Relaxed structures: Ga2AlP3

One point defect at a time was put into Ga2AlP3: Al vacancy (site 1 of 2); P vacancy (site 3 of 6); Al interstitial. The perfect cell has 36 atoms. Its lattice was held, and the atoms relaxed.

A neutral Al vacancy (site 1 of 2) in Ga2AlP3 (Cm), 36-atom cell, spin-polarized, relaxed in r2SCAN:
35
Lattice="-6.4034 5.7935 0.0003 6.4034 5.7935 -0.0003 4.6574 0 -9.8782" pbc="T T T"
Ga 4.663 3.873 -9.858
Ga 4.663 7.714 -9.858
P 2.325 3.851 -9.468
P 8.742 5.793 -9.471
P 2.325 7.736 -9.468
Al 8.126 3.881 -8.221
Al 1.769 5.793 -8.241
Al 8.126 7.706 -8.221
P 5.808 3.894 -7.81
P -0.574 5.793 -7.817
P 5.808 7.693 -7.81
Al 5.239 1.961 -6.587
Al 5.239 9.626 -6.587
P 2.91 1.925 -6.169
P 2.898 5.793 -6.164
P 2.91 9.662 -6.169
Ga 2.351 3.861 -4.938
Ga 8.699 5.793 -4.942
Ga 2.351 7.726 -4.938
P 6.383 5.793 -4.553
P 0.008 3.865 -4.528
P 0.008 7.722 -4.528
Ga 5.827 3.877 -3.312
Ga -0.579 5.793 -3.297
Ga 5.827 7.71 -3.312
P 3.499 3.858 -2.879
P -2.916 5.793 -2.885
P 3.499 7.729 -2.879
Ga -3.49 3.863 -1.648
Ga 2.915 5.793 -1.649
Ga -3.49 7.724 -1.648
P 0.588 1.931 -1.237
P 0.576 5.793 -1.239
P 0.588 9.656 -1.237
Ga -6.393 5.793 -0.004

A neutral Al vacancy (site 1 of 2) in Ga2AlP3 (Cm), 36-atom cell, spin-polarized, relaxed in PBEsol (doubtful):
35
Lattice="-6.3907 5.7815 -0.0008 6.3907 5.7815 0.0008 4.6466 0 -9.857" pbc="T T T"
Ga -1.737 5.782 -9.855
Ga 4.654 3.872 -9.811
Ga 4.654 7.691 -9.811
P 2.316 3.848 -9.447
P 8.717 5.782 -9.444
P 2.316 7.715 -9.447
Al 8.072 3.869 -8.198
Al 1.794 5.782 -8.18
Al 8.072 7.694 -8.198
P -0.562 5.782 -7.8
P 5.756 3.97 -7.741
P 5.756 7.593 -7.741
Al 5.227 1.977 -6.588
Al 5.227 9.586 -6.588
P 2.895 1.925 -6.157
P 3.062 5.782 -6.173
P 2.895 9.638 -6.157
Ga 2.36 3.891 -4.958
Ga 2.36 7.672 -4.958
Ga 8.656 5.782 -4.936
P 6.329 5.782 -4.585
P 0.016 3.862 -4.527
P 0.016 7.701 -4.527
Ga 5.815 3.866 -3.316
Ga -0.583 5.782 -3.295
Ga 5.815 7.697 -3.316
P 3.491 3.85 -2.881
P -2.917 5.782 -2.883
P 3.491 7.713 -2.881
Ga 2.905 1.927 -1.644
Ga -3.486 3.854 -1.645
Ga 2.911 5.782 -1.645
P 0.585 1.928 -1.23
P 0.576 5.782 -1.237
P 0.585 9.635 -1.23

A neutral P vacancy (site 3 of 6) in Ga2AlP3 (Cm), 36-atom cell, spin-polarized, relaxed in r2SCAN:
35
Lattice="-6.4034 5.7935 0.0003 6.4034 5.7935 -0.0003 4.6574 0 -9.8782" pbc="T T T"
P 2.41 3.888 -9.505
P 8.673 5.793 -9.482
P 2.41 7.698 -9.505
Al 1.768 5.793 -8.256
Al 1.788 1.951 -8.242
Al 1.788 9.636 -8.242
P 5.852 3.864 -7.838
P -0.579 5.793 -7.838
P 5.852 7.723 -7.838
Al 5.241 1.929 -6.594
Al -1.163 3.864 -6.594
Al 5.248 5.793 -6.593
P 2.919 1.938 -6.161
P 2.902 5.793 -6.166
P 2.919 9.649 -6.161
Ga 2.326 3.859 -4.911
Ga -4.061 5.793 -4.93
Ga 2.326 7.728 -4.911
P -0.01 3.833 -4.504
P 6.401 5.793 -4.521
P -0.01 7.753 -4.504
Ga 5.773 3.898 -3.259
Ga -0.549 5.793 -3.315
Ga 5.773 7.689 -3.259
P -2.869 5.793 -2.87
P 3.417 3.915 -2.825
P 3.417 7.672 -2.825
Ga -3.479 3.867 -1.652
Ga -3.479 7.72 -1.652
Ga 2.566 5.793 -1.538
P 0.594 1.92 -1.244
P 0.594 9.667 -1.244
Ga 0.118 3.928 -0.085
Ga 0.118 7.658 -0.085
Ga 6.358 5.793 -0.011

A neutral P vacancy (site 3 of 6) in Ga2AlP3 (Cm), 36-atom cell, spin-polarized, relaxed in PBEsol:
35
Lattice="-6.3907 5.7815 -0.0008 6.3907 5.7815 0.0008 4.6466 0 -9.857" pbc="T T T"
P 2.415 3.884 -9.492
P 8.65 5.782 -9.462
P 2.415 7.679 -9.492
Al 1.787 1.953 -8.226
Al 1.763 5.782 -8.24
Al 1.787 9.61 -8.226
P 5.836 3.856 -7.837
P -0.583 5.782 -7.826
P 5.836 7.707 -7.837
Al 5.229 1.926 -6.579
Al 5.24 5.782 -6.583
Al 5.229 9.637 -6.579
P 2.909 1.936 -6.142
P 2.893 5.782 -6.149
P 2.909 9.627 -6.142
Ga 2.316 3.852 -4.896
Ga -4.049 5.782 -4.917
Ga 2.316 7.711 -4.896
P -0.016 3.829 -4.484
P 6.391 5.782 -4.51
P -0.016 7.734 -4.484
Ga 5.759 3.893 -3.25
Ga -0.533 5.782 -3.265
Ga 5.759 7.67 -3.25
P -2.86 5.782 -2.86
P 3.405 3.912 -2.813
P 3.405 7.651 -2.813
Ga -3.476 3.859 -1.647
Ga -3.476 7.704 -1.647
Ga 2.553 5.782 -1.528
P 0.59 1.922 -1.24
P 0.59 9.641 -1.24
Ga 0.127 3.957 -0.115
Ga 0.127 7.606 -0.115
Ga 6.341 5.782 -0.012

A neutral Al interstitial in Ga2AlP3 (Cm), 36-atom cell, relaxed in r2SCAN:
37
Lattice="-6.4034 5.7935 0.0003 6.4034 5.7935 -0.0003 4.6574 0 -9.8782" pbc="T T T"
P 2.286 3.892 -9.529
P 8.72 5.82 -9.525
P 2.316 7.757 -9.525
Al 1.679 5.874 -8.297
Al 8.082 7.702 -8.297
Al 1.826 9.685 -8.286
P 5.857 3.892 -7.865
P -0.624 5.807 -7.875
P 5.78 7.769 -7.875
Al 3.486 3.892 -7.461
Al 5.264 5.881 -6.599
Al -1.139 7.695 -6.598
Al 5.206 9.685 -6.619
P 2.877 1.941 -6.198
P 2.877 5.842 -6.198
P 2.891 9.685 -6.192
Ga 2.242 3.892 -4.869
Ga 8.683 5.768 -4.911
Ga 2.28 7.808 -4.911
P -0.062 3.892 -4.549
P 6.366 5.814 -4.536
P -0.037 7.762 -4.536
Ga 5.761 3.892 -3.318
Ga -0.614 5.827 -3.324
Ga 5.789 7.75 -3.325
P 3.452 3.892 -2.885
P -2.926 5.826 -2.908
P 3.478 7.751 -2.908
Ga 2.844 9.685 -1.76
Ga 2.889 1.951 -1.689
Ga 2.889 5.832 -1.689
P 0.572 1.935 -1.293
P 0.572 5.848 -1.293
P 0.542 9.685 -1.285
Ga 0.024 3.892 -0.153
Ga 6.376 5.821 -0.061
Ga -0.027 7.755 -0.061

A neutral Al interstitial in Ga2AlP3 (Cm), 36-atom cell, relaxed in PBEsol:
37
Lattice="-6.3907 5.7815 -0.0008 6.3907 5.7815 0.0008 4.6466 0 -9.857" pbc="T T T"
P 2.275 3.884 -9.521
P 8.703 5.808 -9.51
P 2.312 7.741 -9.511
Al 1.673 5.864 -8.279
Al 8.064 7.685 -8.278
Al 1.829 9.665 -8.268
P 5.852 3.884 -7.852
P -0.628 5.794 -7.864
P 5.762 7.754 -7.863
Al 3.474 3.884 -7.443
Al 5.254 5.868 -6.585
Al -1.137 7.68 -6.585
Al 5.197 9.665 -6.605
P 2.866 1.927 -6.174
P 2.866 5.84 -6.174
P 2.886 9.665 -6.174
Ga 2.239 3.884 -4.862
Ga 8.664 5.752 -4.895
Ga 2.274 7.796 -4.895
P -0.061 3.884 -4.539
P 6.354 5.802 -4.522
P -0.037 7.746 -4.523
Ga 5.748 3.884 -3.31
Ga -0.611 5.813 -3.317
Ga 5.78 7.735 -3.316
P 3.446 3.884 -2.88
P -2.917 5.815 -2.901
P 3.474 7.733 -2.9
Ga 2.833 9.665 -1.76
Ga 2.882 1.949 -1.686
Ga 2.882 5.818 -1.686
P 0.572 1.932 -1.291
P 0.572 5.835 -1.291
P 0.538 9.665 -1.283
Ga 0.022 3.884 -0.146
Ga 6.363 5.811 -0.063
Ga -0.027 7.738 -0.064
